Relaxed structures: Cs2Hg3I8

In Cs2Hg3I8, one I atom in 16 (site 4 of 5) was replaced by Se or Br. All runs used one cell of 26 atoms, in which the atoms and the lattice relaxed.

Cs2Hg3I8 (P1), relaxed in PBEsol:
26
Lattice="4.7815 0.0005 7.2404 3.6714 10.9308 -0.0084 -9.9032 0.0001 7.2761" pbc="T T T"
Hg 0.097 6.706 2.697
Hg -2.791 0 3.374
I -0.89 4.199 3.7
I 2.781 6.732 3.691
I -4.777 2.092 4.04
I 2.566 2.092 4.022
I -1.105 8.839 4.031
I -0.908 0 5.329
Cs 4.757 2.885 7.239
I -6.274 4.203 7.242
I 1.069 4.203 7.224
I -2.602 6.728 7.233
I 4.74 6.729 7.216
Cs 1.085 8.047 7.248
Cs -2.586 2.884 7.257
Cs -6.257 8.046 7.266
I -5.056 0 7.933
I 2.286 0 7.915
Hg 1.207 4.226 9.946
Hg -6.136 4.225 9.964
Hg -2.464 6.706 9.955
Hg -5.352 0.001 10.632
I 0.221 6.732 10.949
I -3.451 4.199 10.958
I -3.666 8.839 11.289
I -3.469 0 12.587

Se substituting for I (site 4 of 5) in Cs2Hg3I8 (P1), 1 in 16, spin-polarized, relaxed in PBEsol:
26
Lattice="4.6572 -0.2016 7.2013 3.3448 10.8001 -0.1634 -9.6969 0.1205 7.2761" pbc="T T T"
Hg 0.569 6.756 2.745
Hg -2.74 0.073 3.377
I -0.884 4.296 3.676
I 2.235 1.982 3.847
I -1.204 8.704 3.906
Se 2.772 6.536 4.044
I -0.822 -0.021 5.317
I -2.589 6.493 7.033
Cs 4.567 2.718 7.131
I 0.977 4.134 7.134
Cs -2.634 2.716 7.217
Cs -6.115 8.049 7.227
I -6.198 4.206 7.349
I 4.601 6.543 7.279
Cs 0.973 7.989 7.268
I -1.947 10.629 7.519
I 5.669 10.616 7.722
Hg -2.647 6.393 9.763
Hg 1.153 4.19 9.863
Hg -6.271 4.498 10.084
Hg -5.592 0.095 10.356
I -0.027 6.633 10.843
I -4.281 8.485 10.773
I -3.492 3.936 10.877
I -0.05 1.977 11.133
I -0.354 10.644 12.118

Br substituting for I (site 4 of 5) in Cs2Hg3I8 (P1), 1 in 16, relaxed in PBEsol:
26
Lattice="4.7627 -0.0007 7.208 3.6655 10.953 -0.0157 -9.8323 -0.0236 7.2233" pbc="T T T"
Hg 0.093 6.681 2.637
Hg -2.758 0.031 3.323
Br 2.683 6.615 3.544
I -0.863 4.205 3.699
I 2.545 2.111 4.009
I -1.022 8.833 3.988
I -0.881 0.051 5.281
I 4.786 6.701 7.128
Cs 1.166 8.03 7.121
Cs 4.763 2.863 7.223
I -6.206 4.218 7.176
I 1.096 4.193 7.2
I -2.534 6.718 7.178
Cs -2.552 2.874 7.269
Cs -6.173 8.049 7.357
I 2.258 -0.001 7.832
I -1.334 10.912 7.865
Hg -6.094 4.21 9.892
Hg 1.206 4.246 9.923
Hg -2.422 6.749 9.898
Hg -1.665 10.915 10.56
I -3.448 4.261 10.937
I 0.252 6.761 10.904
I 0 2.091 11.22
I -3.674 8.852 11.22
I 0.225 10.89 12.512

Br substituting for I (site 4 of 5) in Cs2Hg3I8 (P1), 1 in 16, relaxed in r2SCAN:
26
Lattice="4.8693 0.0062 7.4056 3.7614 11.1886 -0.0148 -10.0711 -0.0293 7.4335" pbc="T T T"
Hg 0.062 6.852 2.692
Hg -2.73 0.031 3.447
Br 2.692 6.712 3.601
I -0.931 4.347 3.751
I -4.814 2.126 4.105
I 2.659 2.15 4.09
I -0.995 9.036 4.066
I -0.946 0.031 5.492
Cs 1.169 8.157 7.286
Cs 4.87 2.97 7.397
I -6.367 4.293 7.425
I 1.107 4.265 7.429
I -2.616 6.878 7.411
I 4.875 6.876 7.362
Cs -2.62 2.965 7.457
Cs -6.335 8.187 7.574
I 2.373 0.017 8.147
I -1.292 11.147 8.185
Hg -2.512 6.919 10.15
Hg -6.276 4.279 10.161
Hg 1.199 4.316 10.172
Hg -1.615 11.143 10.887
I -3.588 4.407 11.198
I 0.202 6.854 11.157
I -3.709 9.053 11.503
I 0.185 11.12 12.925

Br substituting for I (site 4 of 5) in Cs2Hg3I8 (P1), 1 in 16, relaxed in HSE06:
26
Lattice="4.9236 0.0331 7.7227 3.8214 11.2883 0.0133 -10.2017 -0.0207 7.7635" pbc="T T T"
Hg 0.083 6.932 2.79
Br 2.726 6.724 3.575
Hg -2.702 0.014 3.7
I -0.952 4.432 3.789
I 2.779 2.212 4.238
I -4.766 2.158 4.274
I -0.891 9.082 4.259
I -1.053 0.024 5.844
Cs 4.843 3.094 7.608
Cs 1.086 8.224 7.619
Cs -2.727 3.07 7.682
I -6.514 4.276 7.811
I 1.046 4.293 7.839
I 4.845 7.031 7.781
Cs -6.505 8.212 7.792
I -2.723 7.022 7.859
I 2.572 0.054 8.744
I -4.954 0 8.795
Hg -6.348 4.307 10.541
Hg 1.229 4.344 10.574
Hg -2.545 7.017 10.593
I 0.181 6.859 11.548
Hg -1.581 11.283 11.48
I -3.669 4.519 11.572
I -3.637 9.148 12.025
I 0.095 11.269 13.61
